Relaxed structures: Ga2AlN3

Hydrostatic pressure was applied to Ga2AlN3. The atoms and the lattice relaxed at each pressure.

Ga2AlN3 (I-4m2), at 2.5 GPa, relaxed in r2SCAN (VASP):
{"group": "I-4m2", "cell": {"a": 3.143, "c": 13.3}, "sites": [["Al", "2a", 0, 0, 0], ["Ga", "4e", 0, 0, 0.3354], ["N", "2d", 0, 0.5, 0.75], ["N", "4f", 0, 0.5, 0.0785]]}

Ga2AlN3 (I-4m2), at 2.5 GPa, relaxed in PBEsol (VASP):
{"group": "I-4m2", "cell": {"a": 3.142, "c": 13.279}, "sites": [["Al", "2a", 0, 0, 0], ["Ga", "4e", 0, 0, 0.3351], ["N", "2d", 0, 0.5, 0.75], ["N", "4f", 0, 0.5, 0.0791]]}

Ga2AlN3 (I-4m2), at 5 GPa, relaxed in r2SCAN (VASP):
{"group": "I-4m2", "cell": {"a": 3.132, "c": 13.245}, "sites": [["Al", "2a", 0, 0, 0], ["Ga", "4e", 0, 0, 0.3354], ["N", "2d", 0, 0.5, 0.75], ["N", "4f", 0, 0.5, 0.0785]]}

Ga2AlN3 (I-4m2), at 5 GPa, relaxed in PBEsol (VASP):
{"group": "I-4m2", "cell": {"a": 3.13, "c": 13.224}, "sites": [["Al", "2a", 0, 0, 0], ["Ga", "4e", 0, 0, 0.3351], ["N", "2d", 0, 0.5, 0.75], ["N", "4f", 0, 0.5, 0.0791]]}

Ga2AlN3 (I-4m2), at 7.5 GPa, relaxed in r2SCAN (VASP):
{"group": "I-4m2", "cell": {"a": 3.121, "c": 13.194}, "sites": [["Al", "2a", 0, 0, 0], ["Ga", "4e", 0, 0, 0.3354], ["N", "2d", 0, 0.5, 0.75], ["N", "4f", 0, 0.5, 0.0785]]}

Ga2AlN3 (I-4m2), at 7.5 GPa, relaxed in PBEsol (VASP):
{"group": "I-4m2", "cell": {"a": 3.118, "c": 13.172}, "sites": [["Al", "2a", 0, 0, 0], ["Ga", "4e", 0, 0, 0.3352], ["N", "2d", 0, 0.5, 0.75], ["N", "4f", 0, 0.5, 0.0791]]}

Ga2AlN3 (I-4m2), at 10 GPa, relaxed in r2SCAN (VASP):
{"group": "I-4m2", "cell": {"a": 3.11, "c": 13.147}, "sites": [["Al", "2a", 0, 0, 0], ["Ga", "4e", 0, 0, 0.3354], ["N", "2d", 0, 0.5, 0.75], ["N", "4f", 0, 0.5, 0.0785]]}

Ga2AlN3 (I-4m2), at 10 GPa, relaxed in PBEsol (VASP):
{"group": "I-4m2", "cell": {"a": 3.107, "c": 13.122}, "sites": [["Al", "2a", 0, 0, 0], ["Ga", "4e", 0, 0, 0.3352], ["N", "2d", 0, 0.5, 0.75], ["N", "4f", 0, 0.5, 0.0791]]}
